Relaxed structures: MgCdSn2O6

In MgCdSn2O6, one Mg atom in 4 was replaced by Al or Au. All runs used one cell of 40 atoms, in which the atoms and the lattice relaxed.

Al substituting for Mg in MgCdSn2O6 (R3), 1 in 4, relaxed in PBEsol (VASP):
{"group": "R3", "cell": {"a": 10.82, "c": 14.261}, "sites": [["Al", "3a", 0, 0, 0.3551], ["Cd", "3a", 0, 0, 0.6271], ["Cd", "9b", 0.003, 0.5014, 0.628], ["Mg", "9b", 0.0004, 0.5006, 0.3567], ["O", "9b", 0.0002, 0.8438, 0.7544], ["O", "9b", 0.0061, 0.349, 0.7577], ["O", "9b", 0.0121, 0.8303, 0.0908], ["O", "9b", 0.0135, 0.7014, 0.5809], ["O", "9b", 0.014, 0.2021, 0.5843], ["O", "9b", 0.0196, 0.1472, 0.2563], ["O", "9b", 0.1622, 0.1513, 0.4208], ["O", "9b", 0.1807, 0.0356, 0.9162], ["Sn", "3a", 0, 0, 0.1463], ["Sn", "3a", 0, 0, 0.8462], ["Sn", "9b", 0.0008, 0.4988, 0.8497], ["Sn", "9b", 0.0018, 0.4999, 0.146]]}

Au substituting for Mg in MgCdSn2O6 (R3), 1 in 4, spin-polarized, relaxed in PBEsol (VASP):
40
Lattice="-5.3947 3.1288 -4.8189 5.5231 3.1581 -4.9425 0.0388 -6.2131 -4.8335" pbc="T T T"
Sn 0.156 0.051 -12.374
O 1.842 0.043 -11.098
O -0.654 1.486 -11.051
O -0.729 -1.375 -11.043
Mg -2.604 -1.507 -10.071
Mg 2.844 -1.487 -10.123
Mg 0.134 3.165 -10.101
Cd 0.069 0.043 -9.217
O 3.78 -2.752 -8.559
O 3.428 -0.077 -8.567
O -1.689 -2.754 -8.491
O -4.215 -1.749 -8.476
O 1.238 -1.677 -8.475
O -2.037 -0.085 -8.471
O 1.027 1.881 -8.473
O -1.475 2.95 -8.49
O 0.717 4.571 -8.526
Sn 0.084 -3.053 -7.481
Sn -2.678 1.607 -7.5
Sn 2.818 1.579 -7.478
Sn 2.854 -1.543 -7.094
Sn 0.097 3.163 -7.065
Sn -2.688 -1.535 -7.041
O 1.789 -3.077 -6.204
O -0.834 -1.682 -6.155
O -3.512 0.139 -6.156
O 4.559 1.602 -6.193
O -1.046 1.696 -6.163
O -3.503 3.046 -6.162
O -0.769 -4.483 -6.12
O 2.236 0.127 -6.145
O 1.914 3.018 -6.123
Au 0.014 0.084 -5.251
Cd 2.787 1.581 -4.361
Cd -0.004 -3.139 -4.319
Cd -2.716 1.591 -4.329
O 0.9 -1.261 -3.618
O 0.687 1.453 -3.592
O -1.694 -0.075 -3.369
Sn -0.016 0.019 -2.134
